Relaxed structures: TaWV2S8

In TaWV2S8, one V atom in 4 (site 1 of 2) was replaced by Al, Fe or Sb. All runs used one cell of 24 atoms, in which the atoms and the lattice relaxed.

TaWV2S8 (Pmm2), spin-polarized, relaxed in r2SCAN+rVV10 (doubtful):
{"group": "Pmm2", "cell": {"a": 3.22, "b": 12.231, "c": 5.583}, "sites": [["S", "2g", 0, 0.1269, 0.8402], ["S", "2g", 0, 0.3776, 0.1725], ["S", "2h", 0.5, 0.1239, 0.3261], ["S", "2h", 0.5, 0.3774, 0.663], ["Ta", "1c", 0.5, 0, 0.6647], ["V", "1a", 0, 0, 0.1667], ["V", "1d", 0.5, 0.5, 0.3263], ["W", "1b", 0, 0.5, 0.8388]]}

Al substituting for V (site 1 of 2) in TaWV2S8 (Pmm2), 1 in 4, spin-polarized, relaxed in rVV10:
{"group": "Amm2", "cell": {"a": 12.208, "b": 6.561, "c": 11.335}, "sites": [["Al", "2a", 0, 0, 0.5845], ["S", "4c", 0.1251, 0, 0.9209], ["S", "4c", 0.1309, 0, 0.4188], ["S", "4c", 0.3767, 0, 0.0864], ["S", "4c", 0.377, 0, 0.5865], ["S", "8f", 0.1273, 0.2445, 0.1631], ["S", "8f", 0.3758, 0.2497, 0.8311], ["Ta", "4d", 0, 0.2422, 0.3298], ["V", "2a", 0, 0, 0.0875], ["V", "4e", 0.5, 0.2493, 0.1644], ["W", "2b", 0.5, 0, 0.4184], ["W", "2b", 0.5, 0, 0.9189]]}

Al substituting for V (site 1 of 2) in TaWV2S8 (Pmm2), 1 in 4, spin-polarized, relaxed in r2SCAN+rVV10 (doubtful):
{"group": "Amm2", "cell": {"a": 12.266, "b": 6.517, "c": 11.204}, "sites": [["Al", "2a", 0, 0, 0.5851], ["S", "4c", 0.1239, 0, 0.9189], ["S", "4c", 0.1269, 0, 0.418], ["S", "4c", 0.3784, 0, 0.0866], ["S", "4c", 0.3784, 0, 0.5867], ["S", "8f", 0.1256, 0.2465, 0.1642], ["S", "8f", 0.3783, 0.2499, 0.8323], ["Ta", "4d", 0, 0.2463, 0.3288], ["V", "2a", 0, 0, 0.0843], ["V", "4e", 0.5, 0.25, 0.1636], ["W", "2b", 0.5, 0, 0.4198], ["W", "2b", 0.5, 0, 0.9198]]}

Fe substituting for V (site 1 of 2) in TaWV2S8 (Pmm2), 1 in 4, spin-polarized, relaxed in rVV10:
{"group": "Amm2", "cell": {"a": 12.173, "b": 6.484, "c": 11.193}, "sites": [["Fe", "2a", 0, 0, 0.582], ["S", "4c", 0.1269, 0, 0.4234], ["S", "4c", 0.13, 0, 0.9211], ["S", "4c", 0.3756, 0, 0.5872], ["S", "4c", 0.3757, 0, 0.0872], ["S", "8f", 0.1224, 0.2461, 0.6601], ["S", "8f", 0.3744, 0.2498, 0.331], ["Ta", "4d", 0, 0.2482, 0.8335], ["V", "2a", 0, 0, 0.0806], ["V", "4e", 0.5, 0.2496, 0.6648], ["W", "2b", 0.5, 0, 0.4193], ["W", "2b", 0.5, 0, 0.919]]}

Fe substituting for V (site 1 of 2) in TaWV2S8 (Pmm2), 1 in 4, spin-polarized, relaxed in r2SCAN+rVV10 (doubtful):
{"group": "Amm2", "cell": {"a": 12.198, "b": 6.41, "c": 11.075}, "sites": [["Fe", "2a", 0, 0, 0.5824], ["S", "4c", 0.1249, 0, 0.4235], ["S", "4c", 0.1282, 0, 0.9203], ["S", "4c", 0.3766, 0, 0.0869], ["S", "4c", 0.3768, 0, 0.5868], ["S", "8f", 0.1208, 0.245, 0.6605], ["S", "8f", 0.3766, 0.2499, 0.3317], ["Ta", "4d", 0, 0.2482, 0.8332], ["V", "2a", 0, 0, 0.0811], ["V", "4e", 0.5, 0.2499, 0.6633], ["W", "2b", 0.5, 0, 0.4199], ["W", "2b", 0.5, 0, 0.9198]]}

Sb substituting for V (site 1 of 2) in TaWV2S8 (Pmm2), 1 in 4, spin-polarized, relaxed in rVV10:
{"group": "Amm2", "cell": {"a": 12.191, "b": 6.665, "c": 11.542}, "sites": [["S", "4c", 0.1255, 0, 0.9209], ["S", "4c", 0.1348, 0, 0.4047], ["S", "4c", 0.378, 0, 0.5861], ["S", "4c", 0.3782, 0, 0.0859], ["S", "8f", 0.1308, 0.2275, 0.1695], ["S", "8f", 0.377, 0.2497, 0.8317], ["Sb", "2a", 0, 0, 0.5852], ["Ta", "4d", 0, 0.2461, 0.3313], ["V", "2a", 0, 0, 0.0858], ["V", "4e", 0.5, 0.2498, 0.1648], ["W", "2b", 0.5, 0, 0.4184], ["W", "2b", 0.5, 0, 0.9186]]}

Sb substituting for V (site 1 of 2) in TaWV2S8 (Pmm2), 1 in 4, spin-polarized, relaxed in r2SCAN+rVV10 (doubtful):
{"group": "Amm2", "cell": {"a": 12.231, "b": 6.554, "c": 11.435}, "sites": [["S", "4c", 0.1243, 0, 0.0777], ["S", "4c", 0.1325, 0, 0.5978], ["S", "4c", 0.3793, 0, 0.4144], ["S", "4c", 0.3794, 0, 0.9143], ["S", "8f", 0.1285, 0.239, 0.8285], ["S", "8f", 0.3789, 0.2497, 0.1677], ["Sb", "2a", 0, 0, 0.4223], ["Ta", "4d", 0, 0.2494, 0.6681], ["V", "2a", 0, 0, 0.9141], ["V", "4e", 0.5, 0.25, 0.3362], ["W", "2b", 0.5, 0, 0.0808], ["W", "2b", 0.5, 0, 0.581]]}
